Relaxed structures: NbO

In NbO, one Nb atom in 12 was replaced by Co, Zn or Ga. All runs used one cell of 24 atoms, in which the atoms and the lattice relaxed.

NbO (Pm-3m), relaxed in HSEsol:
{"group": "Pm-3m", "cell": {"a": 4.171}, "sites": [["Nb", "3c", 0, 0.5, 0.5], ["O", "3d", 0, 0, 0.5]]}

Co substituting for Nb in NbO (Pm-3m), 1 in 12, spin-polarized, relaxed in r2SCAN:
{"group": "I4/mmm", "cell": {"a": 8.419, "c": 8.345}, "sites": [["Co", "2a", 0, 0, 0], ["Nb", "2b", 0, 0, 0.5], ["Nb", "4c", 0, 0.5, 0], ["Nb", "16n", 0, 0.2524, 0.2466], ["O", "8f", 0.25, 0.25, 0.25], ["O", "8i", 0, 0.251, 0], ["O", "8j", 0, 0.2495, 0.5]]}

Co substituting for Nb in NbO (Pm-3m), 1 in 12, spin-polarized, relaxed in PBEsol:
{"group": "I4/mmm", "cell": {"a": 8.356, "c": 8.298}, "sites": [["Co", "2a", 0, 0, 0], ["Nb", "2b", 0, 0, 0.5], ["Nb", "4c", 0, 0.5, 0], ["Nb", "16n", 0, 0.2513, 0.2464], ["O", "8f", 0.25, 0.25, 0.25], ["O", "8i", 0, 0.249, 0], ["O", "8j", 0, 0.2498, 0.5]]}

Co substituting for Nb in NbO (Pm-3m), 1 in 12, spin-polarized, relaxed in r2SCAN+rVV10:
{"group": "I4/mmm", "cell": {"a": 8.399, "c": 8.33}, "sites": [["Co", "2a", 0, 0, 0], ["Nb", "2b", 0, 0, 0.5], ["Nb", "4c", 0, 0.5, 0], ["Nb", "16n", 0, 0.2522, 0.2466], ["O", "8f", 0.25, 0.25, 0.25], ["O", "8i", 0, 0.2506, 0], ["O", "8j", 0, 0.2496, 0.5]]}

Co substituting for Nb in NbO (Pm-3m), 1 in 12, spin-polarized, relaxed in HSE06:
{"group": "I4/mmm", "cell": {"a": 8.398, "c": 8.296}, "sites": [["Co", "2a", 0, 0, 0], ["Nb", "2b", 0, 0, 0.5], ["Nb", "4c", 0, 0.5, 0], ["Nb", "16n", 0, 0.2531, 0.2471], ["O", "8f", 0.25, 0.25, 0.25], ["O", "8i", 0, 0.2536, 0], ["O", "8j", 0, 0.2494, 0.5]]}

Co substituting for Nb in NbO (Pm-3m), 1 in 12, spin-polarized, relaxed in HSEsol:
{"group": "I4/mmm", "cell": {"a": 8.337, "c": 8.25}, "sites": [["Co", "2a", 0, 0, 0], ["Nb", "2b", 0, 0, 0.5], ["Nb", "4c", 0, 0.5, 0], ["Nb", "16n", 0, 0.2525, 0.247], ["O", "8f", 0.25, 0.25, 0.25], ["O", "8i", 0, 0.2523, 0], ["O", "8j", 0, 0.2495, 0.5]]}

Zn substituting for Nb in NbO (Pm-3m), 1 in 12, relaxed in r2SCAN:
{"group": "I4/mmm", "cell": {"a": 8.458, "c": 8.368}, "sites": [["Nb", "2b", 0, 0, 0.5], ["Nb", "4c", 0, 0.5, 0], ["Nb", "16n", 0, 0.2519, 0.248], ["O", "8f", 0.25, 0.25, 0.25], ["O", "8i", 0, 0.2585, 0], ["O", "8j", 0, 0.2488, 0.5], ["Zn", "2a", 0, 0, 0]]}

Zn substituting for Nb in NbO (Pm-3m), 1 in 12, relaxed in PBEsol:
{"group": "I4/mmm", "cell": {"a": 8.411, "c": 8.316}, "sites": [["Nb", "2b", 0, 0, 0.5], ["Nb", "4c", 0, 0.5, 0], ["Nb", "16n", 0, 0.2515, 0.2479], ["O", "8f", 0.25, 0.25, 0.25], ["O", "8i", 0, 0.2588, 0], ["O", "8j", 0, 0.2489, 0.5], ["Zn", "2a", 0, 0, 0]]}

Zn substituting for Nb in NbO (Pm-3m), 1 in 12, relaxed in r2SCAN+rVV10:
{"group": "I4/mmm", "cell": {"a": 8.437, "c": 8.353}, "sites": [["Nb", "2b", 0, 0, 0.5], ["Nb", "4c", 0, 0.5, 0], ["Nb", "16n", 0, 0.2518, 0.248], ["O", "8f", 0.25, 0.25, 0.25], ["O", "8i", 0, 0.2579, 0], ["O", "8j", 0, 0.2489, 0.5], ["Zn", "2a", 0, 0, 0]]}

Zn substituting for Nb in NbO (Pm-3m), 1 in 12, relaxed in HSE06:
{"group": "I4/mmm", "cell": {"a": 8.422, "c": 8.327}, "sites": [["Nb", "2b", 0, 0, 0.5], ["Nb", "4c", 0, 0.5, 0], ["Nb", "16n", 0, 0.2523, 0.2483], ["O", "8f", 0.25, 0.25, 0.25], ["O", "8i", 0, 0.259, 0], ["O", "8j", 0, 0.2488, 0.5], ["Zn", "2a", 0, 0, 0]]}

Ga substituting for Nb in NbO (Pm-3m), 1 in 12, relaxed in r2SCAN:
{"group": "I4/mmm", "cell": {"a": 8.478, "c": 8.367}, "sites": [["Ga", "2a", 0, 0, 0], ["Nb", "2b", 0, 0, 0.5], ["Nb", "4c", 0, 0.5, 0], ["Nb", "16n", 0, 0.2512, 0.2479], ["O", "8f", 0.25, 0.25, 0.25], ["O", "8i", 0, 0.2606, 0], ["O", "8j", 0, 0.249, 0.5]]}

Ga substituting for Nb in NbO (Pm-3m), 1 in 12, relaxed in PBEsol:
{"group": "I4/mmm", "cell": {"a": 8.427, "c": 8.318}, "sites": [["Ga", "2a", 0, 0, 0], ["Nb", "2b", 0, 0, 0.5], ["Nb", "4c", 0, 0.5, 0], ["Nb", "16n", 0, 0.2509, 0.2479], ["O", "8f", 0.25, 0.25, 0.25], ["O", "8i", 0, 0.2606, 0], ["O", "8j", 0, 0.2491, 0.5]]}

Ga substituting for Nb in NbO (Pm-3m), 1 in 12, relaxed in r2SCAN+rVV10:
{"group": "I4/mmm", "cell": {"a": 8.456, "c": 8.353}, "sites": [["Ga", "2a", 0, 0, 0], ["Nb", "2b", 0, 0, 0.5], ["Nb", "4c", 0, 0.5, 0], ["Nb", "16n", 0, 0.2511, 0.2479], ["O", "8f", 0.25, 0.25, 0.25], ["O", "8i", 0, 0.26, 0], ["O", "8j", 0, 0.2491, 0.5]]}

Ga substituting for Nb in NbO (Pm-3m), 1 in 12, relaxed in HSE06:
{"group": "I4/mmm", "cell": {"a": 8.44, "c": 8.322}, "sites": [["Ga", "2a", 0, 0, 0], ["Nb", "2b", 0, 0, 0.5], ["Nb", "4c", 0, 0.5, 0], ["Nb", "16n", 0, 0.2515, 0.2479], ["O", "8f", 0.25, 0.25, 0.25], ["O", "8i", 0, 0.2607, 0], ["O", "8j", 0, 0.2491, 0.5]]}
